Relaxed structures: In4AlP4Sb

Biaxial strain was applied to In4AlP4Sb in the (001) plane. Positive strain is tensile. Indices refer to the conventional cell of the ordered crystal (Imm2). The atoms and the rest of the lattice relaxed, so that the only stress is the imposed one.

In4AlP4Sb (Imm2), relaxed in BLYP (Quantum ESPRESSO):
{"group": "Imm2", "cell": {"a": 4.308, "b": 4.31, "c": 30.604}, "sites": [["Al", "2a", 0, 0, 0.1956], ["In", "2a", 0, 0, 0.0061], ["In", "2a", 0, 0, 0.4069], ["In", "2a", 0, 0, 0.6048], ["In", "2a", 0, 0, 0.7868], ["P", "2b", 0, 0.5, 0.0554], ["P", "2b", 0, 0.5, 0.2365], ["P", "2b", 0, 0.5, 0.4565], ["P", "2b", 0, 0.5, 0.6548], ["Sb", "2b", 0, 0.5, 0.8467]]}

In4AlP4Sb (Imm2), relaxed in MS0 (VASP):
{"group": "Imm2", "cell": {"a": 4.198, "b": 4.199, "c": 29.817}, "sites": [["Al", "2b", 0, 0.5, 0.8041], ["In", "2b", 0, 0.5, 0.2127], ["In", "2b", 0, 0.5, 0.3953], ["In", "2b", 0, 0.5, 0.5934], ["In", "2b", 0, 0.5, 0.9945], ["P", "2a", 0, 0, 0.0439], ["P", "2a", 0, 0, 0.2628], ["P", "2a", 0, 0, 0.4449], ["P", "2a", 0, 0, 0.8453], ["Sb", "2a", 0, 0, 0.6531]]}

In4AlP4Sb (Imm2), relaxed in LAK (VASP):
{"group": "Imm2", "cell": {"a": 4.247, "b": 4.25, "c": 30.15}, "sites": [["Al", "2a", 0, 0, 0.8047], ["In", "2a", 0, 0, 0.2138], ["In", "2a", 0, 0, 0.3954], ["In", "2a", 0, 0, 0.5926], ["In", "2a", 0, 0, 0.9938], ["P", "2b", 0, 0.5, 0.043], ["P", "2b", 0, 0.5, 0.2639], ["P", "2b", 0, 0.5, 0.4445], ["P", "2b", 0, 0.5, 0.8454], ["Sb", "2b", 0, 0.5, 0.6531]]}

In4AlP4Sb (Imm2), relaxed in LDA (SIESTA):
{"group": "Imm2", "cell": {"a": 4.174, "b": 4.175, "c": 29.368}, "sites": [["Al", "2a", 0, 0, 0.8043], ["In", "2a", 0, 0, 0.2131], ["In", "2a", 0, 0, 0.3953], ["In", "2a", 0, 0, 0.5931], ["In", "2a", 0, 0, 0.9941], ["P", "2b", 0, 0.5, 0.0436], ["P", "2b", 0, 0.5, 0.2631], ["P", "2b", 0, 0.5, 0.4447], ["P", "2b", 0, 0.5, 0.8455], ["Sb", "2b", 0, 0.5, 0.6531]]}

In4AlP4Sb (Imm2), -3% biaxial strain in the (001) plane, relaxed in r2SCAN (VASP):
{"group": "Imm2", "cell": {"a": 4.076, "b": 4.076, "c": 30.635}, "sites": [["Al", "2b", 0, 0.5, 0.8042], ["In", "2b", 0, 0.5, 0.2128], ["In", "2b", 0, 0.5, 0.3955], ["In", "2b", 0, 0.5, 0.5932], ["In", "2b", 0, 0.5, 0.9943], ["P", "2a", 0, 0, 0.0438], ["P", "2a", 0, 0, 0.2628], ["P", "2a", 0, 0, 0.4449], ["P", "2a", 0, 0, 0.8456], ["Sb", "2a", 0, 0, 0.653]]}

In4AlP4Sb (Imm2), -3% biaxial strain in the (001) plane, relaxed in PBEsol (VASP):
{"group": "Imm2", "cell": {"a": 4.064, "b": 4.065, "c": 30.491}, "sites": [["Al", "2a", 0, 0, 0.8042], ["In", "2a", 0, 0, 0.2128], ["In", "2a", 0, 0, 0.3956], ["In", "2a", 0, 0, 0.5931], ["In", "2a", 0, 0, 0.9943], ["P", "2b", 0, 0.5, 0.0438], ["P", "2b", 0, 0.5, 0.2625], ["P", "2b", 0, 0.5, 0.445], ["P", "2b", 0, 0.5, 0.8458], ["Sb", "2b", 0, 0.5, 0.6529]]}

In4AlP4Sb (Imm2), -3% biaxial strain in the (001) plane, relaxed in LAK (VASP):
{"group": "Imm2", "cell": {"a": 4.119, "b": 4.123, "c": 31.07}, "sites": [["Al", "2a", 0, 0, 0.8045], ["In", "2a", 0, 0, 0.2134], ["In", "2a", 0, 0, 0.3954], ["In", "2a", 0, 0, 0.5929], ["In", "2a", 0, 0, 0.9938], ["P", "2b", 0, 0.5, 0.0433], ["P", "2b", 0, 0.5, 0.2634], ["P", "2b", 0, 0.5, 0.4446], ["P", "2b", 0, 0.5, 0.8455], ["Sb", "2b", 0, 0.5, 0.6531]]}

In4AlP4Sb (Imm2), -1.5% biaxial strain in the (001) plane, relaxed in r2SCAN (VASP):
{"group": "Imm2", "cell": {"a": 4.139, "b": 4.139, "c": 30.166}, "sites": [["Al", "2a", 0, 0, 0.8043], ["In", "2a", 0, 0, 0.2131], ["In", "2a", 0, 0, 0.3954], ["In", "2a", 0, 0, 0.5931], ["In", "2a", 0, 0, 0.9941], ["P", "2b", 0, 0.5, 0.0436], ["P", "2b", 0, 0.5, 0.2631], ["P", "2b", 0, 0.5, 0.4448], ["P", "2b", 0, 0.5, 0.8455], ["Sb", "2b", 0, 0.5, 0.6531]]}

In4AlP4Sb (Imm2), -1.5% biaxial strain in the (001) plane, relaxed in PBEsol (VASP):
{"group": "Imm2", "cell": {"a": 4.127, "b": 4.128, "c": 30.005}, "sites": [["Al", "2b", 0, 0.5, 0.8043], ["In", "2b", 0, 0.5, 0.213], ["In", "2b", 0, 0.5, 0.3955], ["In", "2b", 0, 0.5, 0.593], ["In", "2b", 0, 0.5, 0.9942], ["P", "2a", 0, 0, 0.0436], ["P", "2a", 0, 0, 0.2629], ["P", "2a", 0, 0, 0.4448], ["P", "2a", 0, 0, 0.8457], ["Sb", "2a", 0, 0, 0.653]]}

In4AlP4Sb (Imm2), -1.5% biaxial strain in the (001) plane, relaxed in LAK (VASP):
{"group": "Imm2", "cell": {"a": 4.182, "b": 4.186, "c": 30.605}, "sites": [["Al", "2b", 0, 0.5, 0.8045], ["In", "2b", 0, 0.5, 0.2136], ["In", "2b", 0, 0.5, 0.3952], ["In", "2b", 0, 0.5, 0.5929], ["In", "2b", 0, 0.5, 0.9938], ["P", "2a", 0, 0, 0.0433], ["P", "2a", 0, 0, 0.2637], ["P", "2a", 0, 0, 0.4444], ["P", "2a", 0, 0, 0.8453], ["Sb", "2a", 0, 0, 0.6532]]}

In4AlP4Sb (Imm2), +1.5% biaxial strain in the (001) plane, relaxed in r2SCAN (VASP):
{"group": "Imm2", "cell": {"a": 4.265, "b": 4.266, "c": 29.194}, "sites": [["Al", "2b", 0, 0.5, 0.8046], ["In", "2b", 0, 0.5, 0.2137], ["In", "2b", 0, 0.5, 0.3951], ["In", "2b", 0, 0.5, 0.5928], ["In", "2b", 0, 0.5, 0.9938], ["P", "2a", 0, 0, 0.0432], ["P", "2a", 0, 0, 0.2638], ["P", "2a", 0, 0, 0.4444], ["P", "2a", 0, 0, 0.8452], ["Sb", "2a", 0, 0, 0.6533]]}

In4AlP4Sb (Imm2), +1.5% biaxial strain in the (001) plane, relaxed in PBEsol (VASP):
{"group": "Imm2", "cell": {"a": 4.253, "b": 4.253, "c": 28.987}, "sites": [["Al", "2b", 0, 0.5, 0.8046], ["In", "2b", 0, 0.5, 0.2138], ["In", "2b", 0, 0.5, 0.3951], ["In", "2b", 0, 0.5, 0.5928], ["In", "2b", 0, 0.5, 0.9937], ["P", "2a", 0, 0, 0.0432], ["P", "2a", 0, 0, 0.2638], ["P", "2a", 0, 0, 0.4444], ["P", "2a", 0, 0, 0.8453], ["Sb", "2a", 0, 0, 0.6533]]}

In4AlP4Sb (Imm2), +1.5% biaxial strain in the (001) plane, relaxed in LAK (VASP):
{"group": "Imm2", "cell": {"a": 4.31, "b": 4.314, "c": 29.715}, "sites": [["Al", "2a", 0, 0, 0.8048], ["In", "2a", 0, 0, 0.214], ["In", "2a", 0, 0, 0.3953], ["In", "2a", 0, 0, 0.5924], ["In", "2a", 0, 0, 0.9937], ["P", "2b", 0, 0.5, 0.0429], ["P", "2b", 0, 0.5, 0.2641], ["P", "2b", 0, 0.5, 0.4444], ["P", "2b", 0, 0.5, 0.8453], ["Sb", "2b", 0, 0.5, 0.6531]]}

In4AlP4Sb (Imm2), +3% biaxial strain in the (001) plane, relaxed in r2SCAN (VASP):
{"group": "Imm2", "cell": {"a": 4.328, "b": 4.329, "c": 28.686}, "sites": [["Al", "2b", 0, 0.5, 0.8047], ["In", "2b", 0, 0.5, 0.2141], ["In", "2b", 0, 0.5, 0.3949], ["In", "2b", 0, 0.5, 0.5927], ["In", "2b", 0, 0.5, 0.9935], ["P", "2a", 0, 0, 0.043], ["P", "2a", 0, 0, 0.2643], ["P", "2a", 0, 0, 0.4442], ["P", "2a", 0, 0, 0.8451], ["Sb", "2a", 0, 0, 0.6534]]}

In4AlP4Sb (Imm2), +3% biaxial strain in the (001) plane, relaxed in PBEsol (VASP):
{"group": "Imm2", "cell": {"a": 4.316, "b": 4.316, "c": 28.451}, "sites": [["Al", "2a", 0, 0, 0.8047], ["In", "2a", 0, 0, 0.2143], ["In", "2a", 0, 0, 0.3948], ["In", "2a", 0, 0, 0.5927], ["In", "2a", 0, 0, 0.9935], ["P", "2b", 0, 0.5, 0.043], ["P", "2b", 0, 0.5, 0.2643], ["P", "2b", 0, 0.5, 0.4442], ["P", "2b", 0, 0.5, 0.845], ["Sb", "2b", 0, 0.5, 0.6535]]}

In4AlP4Sb (Imm2), +3% biaxial strain in the (001) plane, relaxed in BLYP (Quantum ESPRESSO):
{"group": "Imm2", "cell": {"a": 4.437, "b": 4.439, "c": 29.754}, "sites": [["Al", "2b", 0, 0.5, 0.1954], ["In", "2b", 0, 0.5, 0.0063], ["In", "2b", 0, 0.5, 0.407], ["In", "2b", 0, 0.5, 0.605], ["In", "2b", 0, 0.5, 0.7864], ["P", "2a", 0, 0, 0.0556], ["P", "2a", 0, 0, 0.236], ["P", "2a", 0, 0, 0.4567], ["P", "2a", 0, 0, 0.655], ["Sb", "2a", 0, 0, 0.8466]]}

In4AlP4Sb (Imm2), +3% biaxial strain in the (001) plane, relaxed in MS0 (VASP):
{"group": "Imm2", "cell": {"a": 4.324, "b": 4.325, "c": 28.852}, "sites": [["Al", "2a", 0, 0, 0.8043], ["In", "2a", 0, 0, 0.2131], ["In", "2a", 0, 0, 0.395], ["In", "2a", 0, 0, 0.5935], ["In", "2a", 0, 0, 0.994], ["P", "2b", 0, 0.5, 0.0437], ["P", "2b", 0, 0.5, 0.2635], ["P", "2b", 0, 0.5, 0.4445], ["P", "2b", 0, 0.5, 0.8451], ["Sb", "2b", 0, 0.5, 0.6533]]}

In4AlP4Sb (Imm2), +3% biaxial strain in the (001) plane, relaxed in LAK (VASP):
{"group": "Imm2", "cell": {"a": 4.374, "b": 4.378, "c": 29.259}, "sites": [["Al", "2b", 0, 0.5, 0.805], ["In", "2b", 0, 0.5, 0.2142], ["In", "2b", 0, 0.5, 0.395], ["In", "2b", 0, 0.5, 0.5924], ["In", "2b", 0, 0.5, 0.9934], ["P", "2a", 0, 0, 0.0427], ["P", "2a", 0, 0, 0.2646], ["P", "2a", 0, 0, 0.4442], ["P", "2a", 0, 0, 0.8452], ["Sb", "2a", 0, 0, 0.6533]]}

In4AlP4Sb (Imm2), +3% biaxial strain in the (001) plane, relaxed in LDA (SIESTA):
{"group": "Imm2", "cell": {"a": 4.299, "b": 4.3, "c": 28.316}, "sites": [["Al", "2b", 0, 0.5, 0.8046], ["In", "2b", 0, 0.5, 0.214], ["In", "2b", 0, 0.5, 0.3948], ["In", "2b", 0, 0.5, 0.5929], ["In", "2b", 0, 0.5, 0.9937], ["P", "2a", 0, 0, 0.0432], ["P", "2a", 0, 0, 0.2641], ["P", "2a", 0, 0, 0.4443], ["P", "2a", 0, 0, 0.845], ["Sb", "2a", 0, 0, 0.6534]]}

In4AlP4Sb (Imm2), +3% biaxial strain in the (001) plane, other dimensions held, relaxed in r2SCAN (VASP):
{"group": "Imm2", "cell": {"a": 4.328, "b": 4.329, "c": 29.69}, "sites": [["Al", "2a", 0, 0, 0.8046], ["In", "2a", 0, 0, 0.2134], ["In", "2a", 0, 0, 0.3952], ["In", "2a", 0, 0, 0.5929], ["In", "2a", 0, 0, 0.9938], ["P", "2b", 0, 0.5, 0.0433], ["P", "2b", 0, 0.5, 0.2636], ["P", "2b", 0, 0.5, 0.4445], ["P", "2b", 0, 0.5, 0.8454], ["Sb", "2b", 0, 0.5, 0.6532]]}

In4AlP4Sb (Imm2), +3% biaxial strain in the (001) plane, other dimensions held, relaxed in PBEsol (VASP):
{"group": "Imm2", "cell": {"a": 4.316, "b": 4.316, "c": 29.504}, "sites": [["Al", "2b", 0, 0.5, 0.8046], ["In", "2b", 0, 0.5, 0.2135], ["In", "2b", 0, 0.5, 0.3953], ["In", "2b", 0, 0.5, 0.5929], ["In", "2b", 0, 0.5, 0.9938], ["P", "2a", 0, 0, 0.0433], ["P", "2a", 0, 0, 0.2634], ["P", "2a", 0, 0, 0.4446], ["P", "2a", 0, 0, 0.8455], ["Sb", "2a", 0, 0, 0.6532]]}

In4AlP4Sb (Imm2), +3% biaxial strain in the (001) plane, other dimensions held, relaxed in LAK (VASP):
{"group": "Imm2", "cell": {"a": 4.374, "b": 4.378, "c": 30.15}, "sites": [["Al", "2a", 0, 0, 0.8048], ["In", "2a", 0, 0, 0.2138], ["In", "2a", 0, 0, 0.3953], ["In", "2a", 0, 0, 0.5925], ["In", "2a", 0, 0, 0.9937], ["P", "2b", 0, 0.5, 0.0428], ["P", "2b", 0, 0.5, 0.264], ["P", "2b", 0, 0.5, 0.4444], ["P", "2b", 0, 0.5, 0.8455], ["Sb", "2b", 0, 0.5, 0.6531]]}
